Relaxed structures: LiAl3

Films of LiAl3 with (111) faces were cut to different thicknesses. Each has the bulk's composition, and bare surfaces. The in-plane lattice was held at the bulk's, and all atoms relaxed.

The (111) surface of LiAl3 (Pm-3m), 4.6 Å film, relaxed in PBEsol (VASP):
8
Lattice="5.6588 0 0 -2.8294 4.9007 0 0 0 15.3148" pbc="T T F"
Li 2.829 1.634 6.145
Al 0 1.627 6.518
Al -1.42 4.087 6.518
Al 1.42 4.087 6.518
Al 1.409 0.814 8.796
Al 4.25 0.814 8.796
Al 2.829 3.274 8.796
Li 0 3.267 9.169

The (111) surface of LiAl3 (Pm-3m), 6.9 Å film, relaxed in PBEsol (VASP):
12
Lattice="5.6588 0 0 -2.8294 4.9007 0 0 0 17.6295" pbc="T T F"
Li 2.829 1.634 6.29
Al 0 1.643 6.538
Al -1.407 4.079 6.538
Al 1.407 4.079 6.538
Al 1.415 0.817 8.815
Al 4.244 0.817 8.815
Li 0 3.267 8.815
Al 2.829 3.267 8.815
Al -1.407 2.455 11.092
Al 1.407 2.455 11.092
Al 0 4.892 11.092
Li 0 0 11.34

The (111) surface of LiAl3 (Pm-3m), 9.3 Å film, relaxed in PBEsol (VASP):
16
Lattice="5.6588 0 0 -2.8294 4.9007 0 0 0 19.9443" pbc="T T F"
Li 2.829 1.634 6.279
Al 0 1.637 6.522
Al -1.412 4.082 6.522
Al 1.412 4.082 6.522
Al 1.411 0.814 8.811
Al 4.248 0.814 8.811
Al 2.829 3.272 8.811
Li 0 3.267 8.872
Li 0 0 11.073
Al -1.411 2.453 11.134
Al 1.411 2.453 11.134
Al 0 4.896 11.134
Al 0 1.63 13.422
Al -1.418 4.086 13.422
Al 1.418 4.086 13.422
Li 2.829 1.634 13.666

The (111) surface of LiAl3 (Pm-3m), 11.6 Å film, relaxed in PBEsol (VASP):
20
Lattice="5.6588 0 0 -2.8294 4.9007 0 0 0 22.2591" pbc="T T F"
Li 2.829 1.634 6.316
Al 0 1.647 6.541
Al -1.403 4.077 6.541
Al 1.403 4.077 6.541
Al 1.414 0.817 8.812
Al 4.244 0.817 8.812
Al 2.829 3.267 8.812
Li 0 3.267 8.887
Li 0 0 11.13
Al 2.829 0 11.13
Al -1.415 2.45 11.13
Al 1.415 2.45 11.13
Al 0 1.633 13.447
Li 2.829 1.634 13.372
Al -1.415 4.084 13.447
Al 1.415 4.084 13.447
Al 1.426 0.823 15.719
Al 4.233 0.823 15.719
Al 2.829 3.254 15.719
Li 0 3.267 15.943
